Relaxed structures: Ca3Au2Hg2Sb4

In Ca3Au2Hg2Sb4, every Ca atom was replaced by Mg, Ba or Pb. Each began in the structure of Ca3Au2Hg2Sb4, and the atoms and the lattice relaxed within its symmetry.

Mg3Au2Hg2Sb4 (P-3m1), unstable to distortion according to a learned potential, relaxed in PBEsol (VASP):
{"group": "P-3m1", "cell": {"a": 4.468, "c": 15.533}, "sites": [["Au", "2d", "1/3", "2/3", 0.179], ["Hg", "2d", "1/3", "2/3", 0.5622], ["Mg", "1a", 0, 0, 0], ["Mg", "2c", 0, 0, 0.2419], ["Sb", "2d", "1/3", "2/3", 0.3589], ["Sb", "2d", "1/3", "2/3", 0.8929]]}

Ba3Au2Hg2Sb4 (P-3m1), relaxed in PBEsol (VASP):
{"group": "P-3m1", "cell": {"a": 4.77, "c": 17.056}, "sites": [["Au", "2d", "1/3", "2/3", 0.137], ["Ba", "1a", 0, 0, 0], ["Ba", "2c", 0, 0, 0.2685], ["Hg", "2d", "1/3", "2/3", 0.571], ["Sb", "2d", "1/3", "2/3", 0.3915], ["Sb", "2d", "1/3", "2/3", 0.8662]]}

Pb3Au2Hg2Sb4 (P-3m1), unstable to distortion according to a learned potential, relaxed in PBEsol (VASP):
{"group": "P-3m1", "cell": {"a": 4.707, "c": 15.641}, "sites": [["Au", "2d", "1/3", "2/3", 0.168], ["Hg", "2d", "1/3", "2/3", 0.5724], ["Pb", "1a", 0, 0, 0], ["Pb", "2c", 0, 0, 0.2545], ["Sb", "2d", "1/3", "2/3", 0.3748], ["Sb", "2d", "1/3", "2/3", 0.8814]]}

Pb3Au2Hg2Sb4 (P-3m1), held on the lattice of Ca3Au2Hg2Sb4, relaxed in r2SCAN (VASP):
{"group": "P-3m1", "cell": {"a": 4.681, "c": 15.763}, "sites": [["Au", "2d", "1/3", "2/3", 0.1603], ["Hg", "2d", "1/3", "2/3", 0.5695], ["Pb", "1a", 0, 0, 0], ["Pb", "2c", 0, 0, 0.2572], ["Sb", "2d", "1/3", "2/3", 0.375], ["Sb", "2d", "1/3", "2/3", 0.8808]]}

Pb3Au2Hg2Sb4 (P-3m1), held on the lattice of Ca3Au2Hg2Sb4, relaxed in PBEsol (VASP):
{"group": "P-3m1", "cell": {"a": 4.655, "c": 15.296}, "sites": [["Au", "2d", "1/3", "2/3", 0.1663], ["Hg", "2d", "1/3", "2/3", 0.5707], ["Pb", "1a", 0, 0, 0], ["Pb", "2c", 0, 0, 0.2556], ["Sb", "2d", "1/3", "2/3", 0.3731], ["Sb", "2d", "1/3", "2/3", 0.883]]}
